Computed properties of PdAu2Al2Sb (P-4m2)

PdAu2Al2Sb was built from PdAu2In2Sb (P-4m2; itself made from AuIn2 by substitution) by replacing In by Al.

LDA: plane-wave DFT (VASP), gave the structure

Computing times, on virtual CPUs of a shared server
Method | k-points | One run
LDA (VASP) | 8×8×5 | 91 s on 1 CPU
One run is the wall time to compute the 6-atom cell from scratch, at fixed geometry with those k-points, plus any analysis of its bands, orbitals and charges, which differs between methods.

A machine-learned potential finds that this structure, once disturbed, distorts and gains at least 188 meV per atom. The density of states is a broadened average over interpolated bands, and can be 20% or more from the value at the Fermi level itself.

data_PdAu2Al2Sb
_symmetry_space_group_name_H-M 'P-4m2'
_symmetry_Int_Tables_number 115
_cell_length_a 4.301
_cell_length_b 4.301
_cell_length_c 6.307
_cell_angle_alpha 90
_cell_angle_beta 90
_cell_angle_gamma 90
loop_
_atom_site_label
_atom_site_fract_x
_atom_site_fract_y
_atom_site_fract_z
Pd1 0 0 0.5
Al1 0.5 0.5 0.5
Al2 0 0 0
Sb1 0.5 0.5 0
Au1 0 0.5 0.2518

Method | Formation energy (eV/atom) | Volume per atom (Å³) | Density of states at E_F (states/eV per atom)
LDA | −0.169 | 19.45 | 0.31

It has no band gap in LDA. The machine-learned potential PET-MAD-S 1.6 has no result, as it relaxes the crystal to another structure.